Relaxed structures: TiWAl2Co2

The Al and Co atoms of TiWAl2Co2 were arranged in different patterns on the sites that they share. All patterns used one cell of 12 atoms with 8 of these sites, and the atoms and the lattice relaxed.

TiWAl2Co2 (P-4m2), spin-polarized, relaxed in PBE (VASP):
{"group": "P-4m2", "cell": {"a": 4.879, "c": 6.777}, "sites": [["Al", "4j", 0, 0.2545, 0.6391], ["Co", "4k", 0.2562, 0.5, 0.8819], ["Ti", "1a", 0, 0, 0], ["Ti", "1c", 0.5, 0.5, 0.5], ["W", "2g", 0, 0.5, 0.2386]]}
